Relaxed structures: SrAl2Si2

Hydrostatic pressure was applied to SrAl2Si2. The atoms and the lattice relaxed at each pressure.

SrAl2Si2 (P-3m1), relaxed in TPSS (VASP):
{"group": "P-3m1", "cell": {"a": 4.192, "c": 7.422}, "sites": [["Al", "2d", "1/3", "2/3", 0.6247], ["Si", "2d", "1/3", "2/3", 0.2764], ["Sr", "1a", 0, 0, 0]]}

SrAl2Si2 (P-3m1), relaxed in AM05 (SIESTA):
{"group": "P-3m1", "cell": {"a": 4.182, "c": 7.306}, "sites": [["Al", "2d", "1/3", "2/3", 0.6259], ["Si", "2d", "1/3", "2/3", 0.2729], ["Sr", "1a", 0, 0, 0]]}

SrAl2Si2 (P-3m1), at 1 GPa, relaxed in r2SCAN (VASP):
{"group": "P-3m1", "cell": {"a": 4.17, "c": 7.395}, "sites": [["Al", "2d", "1/3", "2/3", 0.6241], ["Si", "2d", "1/3", "2/3", 0.2769], ["Sr", "1a", 0, 0, 0]]}

SrAl2Si2 (P-3m1), at 1 GPa, relaxed in PW91 (GPAW):
{"group": "P-3m1", "cell": {"a": 4.187, "c": 7.389}, "sites": [["Al", "2d", "1/3", "2/3", 0.6262], ["Si", "2d", "1/3", "2/3", 0.2757], ["Sr", "1a", 0, 0, 0]]}

SrAl2Si2 (P-3m1), at 1 GPa, relaxed in TPSS (VASP):
{"group": "P-3m1", "cell": {"a": 4.172, "c": 7.371}, "sites": [["Al", "2d", "1/3", "2/3", 0.6249], ["Si", "2d", "1/3", "2/3", 0.2754], ["Sr", "1a", 0, 0, 0]]}

SrAl2Si2 (P-3m1), at 1 GPa, relaxed in AM05 (SIESTA):
{"group": "P-3m1", "cell": {"a": 4.163, "c": 7.259}, "sites": [["Al", "2d", "1/3", "2/3", 0.626], ["Si", "2d", "1/3", "2/3", 0.2719], ["Sr", "1a", 0, 0, 0]]}

SrAl2Si2 (P-3m1), at 2 GPa, relaxed in r2SCAN (VASP):
{"group": "P-3m1", "cell": {"a": 4.152, "c": 7.352}, "sites": [["Al", "2d", "1/3", "2/3", 0.6242], ["Si", "2d", "1/3", "2/3", 0.2761], ["Sr", "1a", 0, 0, 0]]}

SrAl2Si2 (P-3m1), at 2 GPa, relaxed in PW91 (GPAW):
{"group": "P-3m1", "cell": {"a": 4.169, "c": 7.341}, "sites": [["Al", "2d", "1/3", "2/3", 0.6263], ["Si", "2d", "1/3", "2/3", 0.2747], ["Sr", "1a", 0, 0, 0]]}

SrAl2Si2 (P-3m1), at 2 GPa, relaxed in TPSS (VASP):
{"group": "P-3m1", "cell": {"a": 4.154, "c": 7.322}, "sites": [["Al", "2d", "1/3", "2/3", 0.625], ["Si", "2d", "1/3", "2/3", 0.2744], ["Sr", "1a", 0, 0, 0]]}

SrAl2Si2 (P-3m1), at 2 GPa, relaxed in AM05 (SIESTA):
{"group": "P-3m1", "cell": {"a": 4.145, "c": 7.212}, "sites": [["Al", "2d", "1/3", "2/3", 0.6262], ["Si", "2d", "1/3", "2/3", 0.2709], ["Sr", "1a", 0, 0, 0]]}

SrAl2Si2 (P-3m1), at 3 GPa, relaxed in PW91 (GPAW):
{"group": "P-3m1", "cell": {"a": 4.151, "c": 7.296}, "sites": [["Al", "2d", "1/3", "2/3", 0.6264], ["Si", "2d", "1/3", "2/3", 0.2739], ["Sr", "1a", 0, 0, 0]]}

SrAl2Si2 (P-3m1), at 3 GPa, relaxed in TPSS (VASP):
{"group": "P-3m1", "cell": {"a": 4.137, "c": 7.277}, "sites": [["Al", "2d", "1/3", "2/3", 0.6252], ["Si", "2d", "1/3", "2/3", 0.2735], ["Sr", "1a", 0, 0, 0]]}

SrAl2Si2 (P-3m1), at 3 GPa, relaxed in AM05 (SIESTA):
{"group": "P-3m1", "cell": {"a": 4.128, "c": 7.169}, "sites": [["Al", "2d", "1/3", "2/3", 0.6264], ["Si", "2d", "1/3", "2/3", 0.27], ["Sr", "1a", 0, 0, 0]]}
